Computed properties of ZnTlAsSe (R3m)

This crystal was modelled from ZnInAsSe (R3m) by replacing In by Tl.

How was it computed?
The geometry is from r2SCAN (our DFT code, 500 eV cutoff) under symmetry constraints. Single-point runs followed with MVS (VASP). Values from PBEsol (our DFT code) and the machine-learned potential PET-OMat-S follow a separate relaxation.

Computing times, on virtual CPUs of a shared AMD EPYC server
Method | k-points | One run
r2SCAN (our DFT code) | 10×10×10 | 87 s on 1 CPU
PBEsol (our DFT code) | 10×10×10 | 54 s on 1 CPU
MVS (VASP) | 10×10×10 | not given
LAK (VASP) | 10×10×10 | not given
HSE06 (our DFT code) | 10×10×10 | 57 s on 12 CPUs
PET-OMat-S | n/a | under 1 s on 1 CPU
One run is the wall time to compute the 4-atom cell from scratch, at fixed geometry with those k-points, plus any analysis of its bands, orbitals and charges, which differs between methods.

Spin-orbit coupling is left out of the properties listed below, though the crystal holds Tl. MVS is the meta-GGA “made very simple”, a forerunner of SCAN. The density of states is a broadened average over interpolated bands, and can be 20% or more from the value at the Fermi level itself.

Where are the atoms?
The crystal is trigonal (R3m). Its primitive cell in JSON:
{"lattice_angstrom": [[2.1253, 3.6811, 0.0], [-2.1253, 3.6811, 0.0], [0.0, -2.4541, 6.8761]], "species": ["Zn", "As", "Se", "Tl"], "fractional": [[0.0005, 0.0005, 0.0016], [0.8821, 0.8821, 0.6462], [0.3696, 0.3696, 0.1089], [0.5036, 0.5036, 0.5107]]}

What does the calculation predict?
Property | r2SCAN | PBEsol | PET-OMat-S | MVS
Band gap (eV) | 0.00 | 0.00 | n/a | 0.70
Formation energy (eV/atom) | −0.318 | −0.182 | −0.226 | n/a
Volume per atom (Å³) | 26.90 | 26.46 | 28.09 | n/a
Bulk modulus (GPa) | n/a | 52 | 44 | n/a
Density of states at E_F (states/eV per atom) | 0.02 | 0.03 | n/a | n/a
Shear modulus (GPa) | n/a | 22 | 20 | n/a
Debye temperature from elasticity (K) | n/a | 203 | 198 | n/a
Highest phonon at Γ (cm⁻¹) | 219 | 219 | 206 | n/a

It has no band gap in r2SCAN, and the states at the Fermi level are mainly As p.

What is known of its stability?
At 0 K, r2SCAN finds no imaginary vibration at the zone centre.